Computed properties of HgPbMg2Se4 (P3m1)

HgPbMg2Se4 was modelled from HgZnSe2 (P63mc; itself made from ZnS by substitution) by replacing Zn by Mg, then making a 1 + 1 superlattice of Hg and Pb (0001) planes (on the ordered crystal's own axes).

r2SCAN: meta-GGA DFT (VASP), gave the structure
G0W0@PBEsol: many-body GW (VASP), at the r2SCAN geometry
PBEsol: plane-wave DFT (VASP), relaxed for itself

Computing times, on virtual CPUs of a shared server
Method | k-points | One run
r2SCAN (VASP) | 7×7×2 | not given
r2SCAN (GPAW) | 7×7×2 | 5 min on 2 CPUs
PBEsol (VASP) | 7×7×2 | not given
MS2 (VASP) | 7×7×2 | not given
HSE06@PBE (GPAW) | 4×4×1 | 76 s on 2 CPUs
G0W0@PBEsol (VASP) | 3×3×1 | not given
One run is the wall time to compute the 8-atom cell from scratch, at fixed geometry with those k-points, plus any analysis of its bands, orbitals and charges, which differs between methods.

A machine-learned potential finds that this structure, once disturbed, distorts and gains at least 17 meV per atom. The G0W0@PBEsol k-mesh misses a band edge, which was reached by a step of 0.18 eV along the r2SCAN bands. Spin-orbit coupling is left out of the properties listed below, though the crystal holds Hg and Pb.

The crystal is trigonal (P3m1). Its primitive cell in fractional coordinates:
a, b, c = 4.301, 4.301, 14.972 Å; α, β, γ = 90°, 90°, 120°
Mg 0.6667 0.3333 0.7666
Mg 0.3333 0.6667 0.2307
Se 0.6667 0.3333 0.9412
Se 0.3333 0.6667 0.4056
Se 0 0 0.7151
Se 0 0 0.1848
Pb 0 0 0.5031
Hg 0 0 0.003

At 0 K, the machine-learned potential PET-OMAD-S finds a vibration that is very soft or unstable.

Property | Method and value
Band gap (eV) | r2SCAN gives 1.14, G0W0@PBEsol gives 1.32, PBEsol gives 0.77
Formation energy (eV/atom) | r2SCAN gives −0.878, PBEsol gives −0.700
Volume per atom (Å³) | r2SCAN gives 29.98, PBEsol gives 29.60
Harmonic-mean electron mass (m_e) | r2SCAN gives 0.162, PBEsol gives 0.125

In r2SCAN the gap is direct; the valence edge is mainly Se p and Hg d; the conduction edge is mainly Hg s and Se s.